Relaxed structures: ZrTiO4

The outermost plane of O on both faces of a (100) film of ZrTiO4 was replaced by S or Se. The film has 24 atoms in its cell. They relaxed, at the in-plane lattice that an earlier step gave it.

A (100) film of ZrTiO4, about 8 Å thick, relaxed in PBE (GPAW):
24
Lattice="3.9145 0 0 0 10.2332 0 0 0 18.8718" pbc="T T F"
O 1.957 7.165 6.125
O 1.957 3.384 6.451
O 0 9.685 6.469
Zr 0 7.671 6.57
O 0 5.541 6.666
Ti 1.957 5.121 6.842
Ti 0 10.214 8.197
O 1.957 0.373 8.312
O 0 1.976 8.264
Zr 1.957 2.543 8.308
O 0 8.097 8.482
O 1.957 4.744 8.604
O 0 9.861 10.267
O 1.957 2.98 10.39
O 0 5.49 10.559
O 1.957 7.093 10.608
Zr 0 7.659 10.564
Ti 1.957 5.097 10.674
Ti 0 0.005 12.029
O 1.957 0.425 12.206
Zr 1.957 2.554 12.302
O 1.957 4.569 12.403
O 0 8.501 12.421
O 0 2.048 12.747

A (100) film of ZrTiO4, about 8 Å thick, with S for the outermost O, relaxed in PBE (GPAW):
24
Lattice="3.9145 0 0 0 10.2332 0 0 0 19.6221" pbc="T T F"
S 1.957 7.054 5.437
Zr 0 7.742 6.765
O 0 9.734 6.798
O 1.957 3.36 6.898
O 0 5.654 7.242
Ti 1.957 5.072 7.257
Ti 0 10.204 8.553
O 1.957 0.369 8.661
O 0 1.977 8.746
O 0 8.113 8.745
Zr 1.957 2.53 8.808
O 1.957 4.707 9.038
O 0 9.824 10.584
Zr 0 7.647 10.814
O 1.957 2.996 10.878
O 1.957 7.094 10.876
O 0 5.486 10.961
Ti 1.957 5.087 11.07
O 1.957 0.537 12.38
Ti 0 10.189 12.365
O 0 8.477 12.724
O 1.957 4.617 12.824
Zr 1.957 2.625 12.857
S 0 1.937 14.185

A (100) film of ZrTiO4, about 8 Å thick, with Se for the outermost O, relaxed in PBE (GPAW):
24
Lattice="3.9145 0 0 0 10.2332 0 0 0 19.6221" pbc="T T F"
Se 1.957 7.043 5.212
Zr 0 7.752 6.747
O 0 9.741 6.796
O 1.957 3.353 6.903
O 0 5.667 7.236
Ti 1.957 5.063 7.255
Ti 0 10.203 8.553
O 1.957 0.368 8.663
O 0 8.116 8.737
O 0 1.977 8.755
Zr 1.957 2.527 8.821
O 1.957 4.706 9.037
O 0 9.822 10.585
Zr 0 7.644 10.801
O 1.957 2.999 10.885
O 1.957 7.093 10.867
O 0 5.485 10.959
Ti 1.957 5.086 11.069
O 1.957 0.55 12.386
Ti 0 10.18 12.367
O 0 8.469 12.719
O 1.957 4.624 12.826
Zr 1.957 2.635 12.875
Se 0 1.927 14.411
